Crystal record: CdHgAsF (R3m)

CdHgAsF was modelled from CdHgAsCl (R3m; itself made from HgTe by substitution) by replacing Cl by F.

How was it computed?
VASP relaxed the cell in PBE, with PBE PAW potentials (F, As, Cd, Hg), a 520 eV cutoff, Gaussian smearing of 0.1 eV. A copy was also relaxed with the machine-learned potential PET-MAD-S 1.6.

Computing times, on virtual CPUs of a shared server
Method | k-points | One run
PBE (VASP) | 9×9×9 | 1.9 min on 1 CPU
PET-MAD-S 1.6 | n/a | under 1 s on 1 CPU
One run is the wall time to compute the 4-atom cell from scratch, at fixed geometry with those k-points, plus any analysis of its bands, orbitals and charges, which differs between methods.

A machine-learned potential finds that this structure, once disturbed, distorts and gains at least 75 meV per atom. The density of states is a broadened average over interpolated bands, and can be 20% or more from the value at the Fermi level itself. The Fermi velocity is from interpolated bands, which at times puts it 10 to 20% too low.

What does the calculation predict?
Property | PBE | PET-MAD-S 1.6
Formation energy (eV/atom) | −0.550 | −0.629
Volume per atom (Å³) | 26.83 | 25.21
Density of states at E_F (states/eV per atom) | 0.26 | n/a
Mean Fermi velocity (10⁵ m/s) | 4.0 | n/a

It has no band gap in PBE.

What is known of its stability?
At 0 K, PET-MAD-S 1.6 finds it unstable against strain.

Where are the atoms?
The crystal is trigonal, R3m (No. 160, hexagonal axes), with a = 4.486 Å, c = 18.480 Å. Its sites are F 3a (0, 0, 0.8817); As 3a (0, 0, 0.3624); Cd 3a (0, 0, 0.0057); Hg 3a (0, 0, 0.5001).